Relaxed structures: BaAu2GaGe

The amount of In in BaAu2GaGe was varied, by putting it in place of one Ga atom in cells of 45 and 25 atoms. In each cell the atoms and the lattice relaxed.

BaAu2GaGe (I-4m2), relaxed in PBEsol:
{"group": "I-4m2", "cell": {"a": 4.573, "c": 10.731}, "sites": [["Au", "4e", 0, 0, 0.3685], ["Ba", "2a", 0, 0, 0], ["Ga", "2c", 0, 0.5, 0.25], ["Ge", "2d", 0, 0.5, 0.75]]}

BaAu2GaGe (I-4m2), relaxed in HSE06:
{"group": "I-4m2", "cell": {"a": 4.607, "c": 10.986}, "sites": [["Au", "4e", 0, 0, 0.3671], ["Ba", "2a", 0, 0, 0], ["Ga", "2c", 0, 0.5, 0.25], ["Ge", "2d", 0, 0.5, 0.75]]}

In substituting for Ga in BaAu2GaGe (I-4m2), 11.1% In, relaxed in r2SCAN:
{"group": "I-4m2", "cell": {"a": 13.918, "c": 10.857}, "sites": [["Au", "4e", 0, 0, 0.1339], ["Au", "8i", 0, 0.3259, 0.8716], ["Au", "8i", 0, 0.3329, 0.137], ["Au", "16j", 0.1663, 0.1671, 0.6346], ["Ba", "2b", 0, 0, 0.5], ["Ba", "8g", 0.1665, 0.1665, 0], ["Ba", "8i", 0, 0.3315, 0.4966], ["Ga", "8h", 0.1676, 0.3324, 0.25], ["Ga", "8i", 0, 0.1651, 0.7488], ["Ge", "2c", 0, 0.5, 0.25], ["Ge", "8h", 0.1662, 0.3338, 0.75], ["Ge", "8i", 0, 0.1657, 0.2501], ["In", "2d", 0, 0.5, 0.75]]}

In substituting for Ga in BaAu2GaGe (I-4m2), 11.1% In, relaxed in PBEsol:
{"group": "I-4m2", "cell": {"a": 13.775, "c": 10.734}, "sites": [["Au", "4e", 0, 0, 0.3688], ["Au", "8i", 0, 0.3258, 0.3737], ["Au", "8i", 0, 0.333, 0.6345], ["Au", "16j", 0.1664, 0.167, 0.1316], ["Ba", "2a", 0, 0, 0], ["Ba", "8g", 0.1665, 0.1665, 0.5], ["Ba", "8i", 0, 0.3317, 0.9968], ["Ga", "8h", 0.1676, 0.3324, 0.75], ["Ga", "8i", 0, 0.1649, 0.2484], ["Ge", "2d", 0, 0.5, 0.75], ["Ge", "8h", 0.1664, 0.3336, 0.25], ["Ge", "8i", 0, 0.1658, 0.7502], ["In", "2c", 0, 0.5, 0.25]]}

In substituting for Ga in BaAu2GaGe (I-4m2), 20% In, relaxed in r2SCAN:
{"group": "I-4", "cell": {"a": 10.398, "c": 10.882}, "sites": [["Au", "4e", 0, 0, 0.3657], ["Au", "8g", 0.1019, 0.6997, 0.8638], ["Au", "8g", 0.1046, 0.7093, 0.129], ["Ba", "2a", 0, 0, 0], ["Ba", "8g", 0.1007, 0.7014, 0.5018], ["Ga", "8g", 0.0968, 0.2, 0.7493], ["Ge", "2d", 0, 0.5, 0.75], ["Ge", "8g", 0.0992, 0.2003, 0.2506], ["In", "2c", 0, 0.5, 0.25]]}

In substituting for Ga in BaAu2GaGe (I-4m2), 20% In, relaxed in PBEsol:
{"group": "I-4", "cell": {"a": 10.3, "c": 10.747}, "sites": [["Au", "4e", 0, 0, 0.3686], ["Au", "8g", 0.1018, 0.6996, 0.8663], ["Au", "8g", 0.1047, 0.7093, 0.1271], ["Ba", "2a", 0, 0, 0], ["Ba", "8g", 0.1007, 0.7011, 0.5017], ["Ga", "8g", 0.0967, 0.2, 0.749], ["Ge", "2d", 0, 0.5, 0.75], ["Ge", "8g", 0.0992, 0.2, 0.2505], ["In", "2c", 0, 0.5, 0.25]]}

In substituting for Ga in BaAu2GaGe (I-4m2), 20% In, relaxed in HSE06:
{"group": "I-4", "cell": {"a": 10.386, "c": 10.988}, "sites": [["Au", "4e", 0, 0, 0.3668], ["Au", "8g", 0.1021, 0.6997, 0.8647], ["Au", "8g", 0.1047, 0.7088, 0.1283], ["Ba", "2a", 0, 0, 0], ["Ba", "8g", 0.1007, 0.7011, 0.5019], ["Ga", "8g", 0.0969, 0.1998, 0.7494], ["Ge", "2d", 0, 0.5, 0.75], ["Ge", "8g", 0.099, 0.2001, 0.2505], ["In", "2c", 0, 0.5, 0.25]]}
